Relaxed structures: NbPd3

The amount of Cd in NbPd3 was varied, by putting it in place of one Nb atom in cells of 36 and 20 atoms. In each cell the atoms and the lattice relaxed.

Cd substituting for Nb in NbPd3 (I4/mmm), 11.1% Cd, relaxed in r2SCAN:
{"group": "I4/mmm", "cell": {"a": 11.75, "c": 8.0}, "sites": [["Cd", "2a", 0, 0, 0], ["Nb", "8h", 0.1677, 0.1677, 0.5], ["Nb", "8i", 0, 0.3319, 0], ["Pd", "2b", 0, 0, 0.5], ["Pd", "4d", 0, 0.5, 0.25], ["Pd", "8h", 0.1699, 0.1699, 0], ["Pd", "8j", 0, 0.3353, 0.5], ["Pd", "16k", 0.1664, 0.3336, 0.25], ["Pd", "16n", 0, 0.1684, 0.2562]]}

Cd substituting for Nb in NbPd3 (I4/mmm), 11.1% Cd, relaxed in PBEsol:
{"group": "I4/mmm", "cell": {"a": 11.676, "c": 7.939}, "sites": [["Cd", "2a", 0, 0, 0], ["Nb", "8h", 0.1676, 0.1676, 0.5], ["Nb", "8i", 0, 0.3318, 0], ["Pd", "2b", 0, 0, 0.5], ["Pd", "4d", 0, 0.5, 0.25], ["Pd", "8h", 0.1698, 0.1698, 0], ["Pd", "8j", 0, 0.335, 0.5], ["Pd", "16k", 0.1664, 0.3336, 0.25], ["Pd", "16n", 0, 0.1683, 0.2558]]}

Cd substituting for Nb in NbPd3 (I4/mmm), 11.1% Cd, relaxed in r2SCAN+SOC:
{"group": "I4/mmm", "cell": {"a": 11.75, "c": 8.0}, "sites": [["Cd", "2a", 0, 0, 0], ["Nb", "8h", 0.1677, 0.1677, 0.5], ["Nb", "8i", 0, 0.332, 0], ["Pd", "2b", 0, 0, 0.5], ["Pd", "4d", 0, 0.5, 0.25], ["Pd", "8h", 0.1698, 0.1698, 0], ["Pd", "8j", 0, 0.3352, 0.5], ["Pd", "16k", 0.1664, 0.3336, 0.25], ["Pd", "16n", 0, 0.1684, 0.2561]]}

Cd substituting for Nb in NbPd3 (I4/mmm), 11.1% Cd, relaxed in HSE06:
{"group": "I4/mmm", "cell": {"a": 11.709, "c": 7.993}, "sites": [["Cd", "2a", 0, 0, 0], ["Nb", "8h", 0.1678, 0.1678, 0.5], ["Nb", "8i", 0, 0.3318, 0], ["Pd", "2b", 0, 0, 0.5], ["Pd", "4d", 0, 0.5, 0.25], ["Pd", "8h", 0.1703, 0.1703, 0], ["Pd", "8j", 0, 0.3359, 0.5], ["Pd", "16k", 0.1664, 0.3336, 0.25], ["Pd", "16n", 0, 0.1687, 0.2569]]}

Cd substituting for Nb in NbPd3 (I4/mmm), 20% Cd, relaxed in r2SCAN:
{"group": "I4/m", "cell": {"a": 8.793, "c": 7.968}, "sites": [["Cd", "2a", 0, 0, 0], ["Nb", "8h", 0.0981, 0.3001, 0.5], ["Pd", "2b", 0, 0, 0.5], ["Pd", "4d", 0, 0.5, 0.25], ["Pd", "8h", 0.0989, 0.307, 0], ["Pd", "16i", 0.1014, 0.7987, 0.2544]]}

Cd substituting for Nb in NbPd3 (I4/mmm), 20% Cd, relaxed in PBEsol:
{"group": "I4/m", "cell": {"a": 8.736, "c": 7.905}, "sites": [["Cd", "2a", 0, 0, 0], ["Nb", "8h", 0.0984, 0.3001, 0.5], ["Pd", "2b", 0, 0, 0.5], ["Pd", "4d", 0, 0.5, 0.25], ["Pd", "8h", 0.0995, 0.307, 0], ["Pd", "16i", 0.1012, 0.7987, 0.254]]}

Cd substituting for Nb in NbPd3 (I4/mmm), 20% Cd, relaxed in r2SCAN+SOC:
{"group": "I4/m", "cell": {"a": 8.797, "c": 7.962}, "sites": [["Cd", "2a", 0, 0, 0], ["Nb", "8h", 0.098, 0.3002, 0.5], ["Pd", "2b", 0, 0, 0.5], ["Pd", "4d", 0, 0.5, 0.25], ["Pd", "8h", 0.0989, 0.3068, 0], ["Pd", "16i", 0.1014, 0.7987, 0.2545]]}

Cd substituting for Nb in NbPd3 (I4/mmm), 20% Cd, relaxed in HSE06:
{"group": "I4/m", "cell": {"a": 8.767, "c": 7.966}, "sites": [["Cd", "2a", 0, 0, 0], ["Nb", "8h", 0.0977, 0.3001, 0.5], ["Pd", "2b", 0, 0, 0.5], ["Pd", "4d", 0, 0.5, 0.25], ["Pd", "8h", 0.0984, 0.3076, 0], ["Pd", "16i", 0.1016, 0.7985, 0.2553]]}
